VSn2S5Se (Cm)

The starting structure is that of SnS2 (P-3m1), with 1/3 of the Sn replaced by V and 1/6 of the S replaced by Se in one ordered arrangement.

Method
Structure relaxed by rVV10 in our DFT code.

Computing times, on virtual CPUs of a shared AMD EPYC server
Method | k-points | One run
rVV10 (our DFT code) | 9×9×4 | 1.8 min on 2 CPUs
r2SCAN+D3(BJ) (VASP) | 9×9×4 | not given
MGGAC (VASP) | 9×9×4 | not given
HSE06+D3(BJ) (our DFT code) | 9×9×4 | 2.2 min on 16 CPUs
One run is the wall time to compute the 9-atom cell from scratch, at fixed geometry with those k-points, plus any analysis of its bands, orbitals and charges, which differs between methods.

The formation energy's elemental references include the S8 molecule. The density of states is a broadened average over interpolated bands, and can be 20% or more from the value at the Fermi level itself. Bulk VSn2S5Se was computed with parallel spins. At its relaxed geometry under rVV10, the lower of two antiparallel starts ends within 15 meV per magnetic atom, so the true order is left open. The geometry comes from the rVV10 functional, which tends to make lattice constants too large, by up to about 3%. A review of the runs doubts the spin moment per atom from rVV10 (our DFT code), as the smearing may have much effect on the result.

Structure
data_VSn2S5Se
_symmetry_space_group_name_H-M 'Cm'
_symmetry_Int_Tables_number 8
_cell_length_a 13.279
_cell_length_b 3.648
_cell_length_c 8.72
_cell_angle_alpha 90
_cell_angle_beta 103.37
_cell_angle_gamma 90
loop_
_atom_site_label
_atom_site_fract_x
_atom_site_fract_y
_atom_site_fract_z
S1 0.3536 0 0.9444
S2 0.3084 0 0.3815
S3 0.015 0 0.3114
S4 0.9665 0 0.6845
S5 0.7117 0 0.6503
V1 0.3447 0 0.6491
Se1 0.6492 0 0.0292
Sn1 0.994 0 0.9991
Sn2 0.6571 0 0.3504

Properties
Property | rVV10
Formation energy (eV/atom) | −0.548
Spin moment per atom (μB) | 0.11
Volume per atom (Å³) | 22.83
Density of states at E_F (states/eV per atom) | 0.36

It has no band gap in rVV10.